Relaxed structures: AgCu5Sn2

Biaxial strain was applied to AgCu5Sn2 in the (100) plane. Positive strain is tensile. Indices refer to the conventional cell of the ordered crystal (Pm). The atoms and the rest of the lattice relaxed, so that the only stress is the imposed one.

AgCu5Sn2 (Pm), relaxed in PBEsol (VASP):
{"group": "Pm", "cell": {"a": 7.348, "b": 4.304, "c": 7.479, "beta": 97.76}, "sites": [["Ag", "1a", 0.1106, 0, 0.6121], ["Ag", "1a", 0.701, 0, 0.4495], ["Cu", "1a", 0.1982, 0, 0.9673], ["Cu", "1a", 0.4681, 0, 0.7048], ["Cu", "1a", 0.5879, 0, 0.088], ["Cu", "1a", 0.9485, 0, 0.1935], ["Cu", "1b", 0.0345, 0.5, 0.8115], ["Cu", "1b", 0.146, 0.5, 0.1475], ["Cu", "1b", 0.3247, 0.5, 0.539], ["Cu", "1b", 0.54, 0.5, 0.2789], ["Cu", "1b", 0.663, 0.5, 0.6626], ["Cu", "1b", 0.7867, 0.5, 0.0572], ["Sn", "1a", 0.3223, 0, 0.3206], ["Sn", "1a", 0.8258, 0, 0.8415], ["Sn", "1b", 0.4099, 0.5, 0.9112], ["Sn", "1b", 0.9329, 0.5, 0.4147]]}

AgCu5Sn2 (Pm), +1% biaxial strain in the (100) plane, relaxed in PBEsol (VASP):
{"group": "Pm", "cell": {"a": 7.254, "b": 4.346, "c": 7.553, "beta": 97.86}, "sites": [["Ag", "1a", 0.1071, 0, 0.6122], ["Ag", "1a", 0.7017, 0, 0.4507], ["Cu", "1a", 0.2021, 0, 0.9666], ["Cu", "1a", 0.4668, 0, 0.7044], ["Cu", "1a", 0.5863, 0, 0.0893], ["Cu", "1a", 0.9473, 0, 0.192], ["Cu", "1b", 0.0339, 0.5, 0.8122], ["Cu", "1b", 0.1484, 0.5, 0.1468], ["Cu", "1b", 0.3242, 0.5, 0.5394], ["Cu", "1b", 0.5385, 0.5, 0.279], ["Cu", "1b", 0.6659, 0.5, 0.6631], ["Cu", "1b", 0.7874, 0.5, 0.0571], ["Sn", "1a", 0.3206, 0, 0.3218], ["Sn", "1a", 0.8257, 0, 0.8429], ["Sn", "1b", 0.4115, 0.5, 0.9102], ["Sn", "1b", 0.9326, 0.5, 0.4124]]}

AgCu5Sn2 (Pm), +2% biaxial strain in the (100) plane, relaxed in PBEsol (VASP):
{"group": "Pm", "cell": {"a": 7.173, "b": 4.389, "c": 7.627, "beta": 97.98}, "sites": [["Ag", "1a", 0.1047, 0, 0.6124], ["Ag", "1a", 0.7019, 0, 0.4517], ["Cu", "1a", 0.205, 0, 0.9663], ["Cu", "1a", 0.4663, 0, 0.7038], ["Cu", "1a", 0.5846, 0, 0.0901], ["Cu", "1a", 0.9455, 0, 0.1908], ["Cu", "1b", 0.0335, 0.5, 0.8131], ["Cu", "1b", 0.1499, 0.5, 0.1462], ["Cu", "1b", 0.3252, 0.5, 0.5394], ["Cu", "1b", 0.5371, 0.5, 0.2786], ["Cu", "1b", 0.6691, 0.5, 0.6641], ["Cu", "1b", 0.7876, 0.5, 0.0573], ["Sn", "1a", 0.3187, 0, 0.3224], ["Sn", "1a", 0.826, 0, 0.8444], ["Sn", "1b", 0.4125, 0.5, 0.909], ["Sn", "1b", 0.9324, 0.5, 0.4103]]}

AgCu5Sn2 (Pm), +3% biaxial strain in the (100) plane, relaxed in PBEsol (VASP):
{"group": "Pm", "cell": {"a": 7.101, "b": 4.432, "c": 7.702, "beta": 97.99}, "sites": [["Ag", "1a", 0.103, 0, 0.6125], ["Ag", "1a", 0.7018, 0, 0.4524], ["Cu", "1a", 0.2072, 0, 0.9657], ["Cu", "1a", 0.4663, 0, 0.7034], ["Cu", "1a", 0.5834, 0, 0.091], ["Cu", "1a", 0.944, 0, 0.1896], ["Cu", "1b", 0.0333, 0.5, 0.8143], ["Cu", "1b", 0.1509, 0.5, 0.1454], ["Cu", "1b", 0.326, 0.5, 0.5395], ["Cu", "1b", 0.5358, 0.5, 0.278], ["Cu", "1b", 0.6715, 0.5, 0.6648], ["Cu", "1b", 0.7878, 0.5, 0.058], ["Sn", "1a", 0.3169, 0, 0.3223], ["Sn", "1a", 0.8263, 0, 0.8457], ["Sn", "1b", 0.4136, 0.5, 0.9083], ["Sn", "1b", 0.9323, 0.5, 0.4089]]}

AgCu5Sn2 (Pm), +3% biaxial strain in the (100) plane, other dimensions held, relaxed in PBEsol (VASP):
{"group": "Pm", "cell": {"a": 7.355, "b": 4.432, "c": 7.702, "beta": 97.97}, "sites": [["Ag", "1a", 0.1092, 0, 0.6152], ["Ag", "1a", 0.7028, 0, 0.4494], ["Cu", "1a", 0.2003, 0, 0.968], ["Cu", "1a", 0.4684, 0, 0.7014], ["Cu", "1a", 0.5875, 0, 0.0906], ["Cu", "1a", 0.9462, 0, 0.1898], ["Cu", "1b", 0.0317, 0.5, 0.8168], ["Cu", "1b", 0.1466, 0.5, 0.1462], ["Cu", "1b", 0.327, 0.5, 0.5378], ["Cu", "1b", 0.539, 0.5, 0.2779], ["Cu", "1b", 0.6656, 0.5, 0.6623], ["Cu", "1b", 0.7867, 0.5, 0.0591], ["Sn", "1a", 0.3206, 0, 0.3214], ["Sn", "1a", 0.8247, 0, 0.8425], ["Sn", "1b", 0.41, 0.5, 0.9091], ["Sn", "1b", 0.9336, 0.5, 0.4123]]}
